Relaxed structures: Fe2Pt3

In Fe2Pt3, the spins of the Fe atoms were started parallel, alternating in sign from one plane of Fe to the next, or absent. Indices refer to the conventional cell of the ordered crystal (R-3m). On the cubic axes of the simpler crystal in which Fe and Pt aren't told apart, (11-20) is of the type {110}. The atoms, the lattice and the sizes of the moments relaxed in each state.

Fe2Pt3 (R-3m), spins ferromagnetic, relaxed in LDA (Quantum ESPRESSO) (doubtful):
{"group": "R-3m", "cell": {"a": 2.633, "c": 32.292}, "sites": [["Fe", "6c", 0, 0, 0.194], ["Pt", "3a", 0, 0, 0], ["Pt", "6c", 0, 0, 0.4077]]}

Fe2Pt3 (started in R-3m), spins alternating (11-20) planes, relaxed in LDA (Quantum ESPRESSO) (doubtful):
{"group": "C2/m", "cell": {"a": 4.626, "b": 2.661, "c": 10.868, "beta": 98.97}, "sites": [["Fe", "4i", 0.1913, 0, 0.5852], ["Pt", "2a", 0, 0, 0], ["Pt", "4i", 0.093, 0.5, 0.7788]]}

Fe2Pt3 (R-3m), no spin, relaxed in LDA (Quantum ESPRESSO) (doubtful):
{"group": "R-3m", "cell": {"a": 2.633, "c": 32.295}, "sites": [["Fe", "6c", 0, 0, 0.194], ["Pt", "3a", 0, 0, 0], ["Pt", "6c", 0, 0, 0.4077]]}
